PdCoB2 (P21/m)

This crystal was modelled from FeCoB2 (P21/m; itself made from FeB by substitution) by replacing Fe by Pd.

Structure relaxed by PBE in the program VASP. Relaxed separately: the machine-learned potential PET-OMat-S.

Computing times, on virtual CPUs of a shared server
Method | k-points | One run
PBE (VASP) | 9×12×7 | 2 min on 2 CPUs
SCAN (VASP) | 9×12×7 | 5.9 min on 6 CPUs
PET-OMat-S | n/a | under 1 s on 1 CPU
One run is the wall time to compute the 8-atom cell from scratch, at fixed geometry with those k-points, plus any analysis of its bands, orbitals and charges, which differs between methods.

The density of states is a broadened average over interpolated bands, and can be 20% or more from the value at the Fermi level itself. The properties listed below are for a state with no moment on Co.

data_PdCoB2
_symmetry_space_group_name_H-M 'P21/m'
_symmetry_Int_Tables_number 11
_cell_length_a 4.117
_cell_length_b 3.116
_cell_length_c 5.82
_cell_angle_alpha 90
_cell_angle_beta 97.1
_cell_angle_gamma 90
loop_
_atom_site_label
_atom_site_fract_x
_atom_site_fract_y
_atom_site_fract_z
B1 0.1298 0.25 0.9786
B2 0.4301 0.25 0.4703
Pd1 0.9018 0.25 0.3081
Co1 0.3742 0.75 0.1578

Property | Method and value
Formation energy (eV/atom) | PBE gives −0.130, PET-OMat-S gives −0.111
Volume per atom (Å³) | PBE gives 9.26, PET-OMat-S gives 9.23
Bulk modulus (GPa) | PET-OMat-S gives 230
Density of states at E_F (states/eV per atom) | PBE gives 0.49

It has no band gap in PBE, and the states at the Fermi level are mainly Co d.

At 0 K, PET-OMat-S finds no imaginary vibration in a supercell of 32 atoms.